Computed properties of Sc2IrCoGa4 (Amm2)

The starting structure is a calculated one from the Open Quantum Materials Database.

Method
We optimised the atoms and lattice with plane-wave r2SCAN in VASP, keeping the symmetry. For comparison we relaxed it with the machine-learned potential SevenNet-0.

Computing times, on virtual CPUs of a shared Intel Xeon server
Method | k-points | One run
r2SCAN (VASP) | 6×11×11 | not given
r2SCAN (GPAW) | 6×11×11 | 11 min on 8 CPUs
SCAN+rVV10 (VASP) | 6×11×11 | not given
SevenNet-0 | n/a | under 1 s on 1 CPU
One run is the wall time to compute the 8-atom cell from scratch, at fixed geometry with those k-points, plus any analysis of its bands, orbitals and charges, which differs between methods.

The properties listed below are for a state with no moment on Co. The density of states is a broadened average over interpolated bands, and can be 20% or more from the value at the Fermi level itself.

Structure
The crystal is orthorhombic (Amm2). Its primitive cell in POSCAR format:
Sc2IrCoGa4
1.0
0 6.5905 0
-2.0431 0 4.7732
2.0431 0 4.7732
Sc Co Ga Ir
2 1 4 1
Direct
0 0.0019 0.0019
0.5 0.1542 0.1542
0 0.2785 0.2785
0.1902 0.7118 0.7118
0.8098 0.7118 0.7118
0.2896 0.436 0.436
0.7104 0.436 0.436
0.5 0.8688 0.8688

Properties
Property | r2SCAN | SevenNet-0
Formation energy (eV/atom) | −0.660 | −0.653
Volume per atom (Å³) | 16.07 | 16.34
Bulk modulus (GPa) | n/a | 120
Density of states at E_F (states/eV per atom) | 0.63 | n/a

It has no band gap in r2SCAN.

Stability
At 0 K, SevenNet-0 finds a vibration that is very soft or unstable.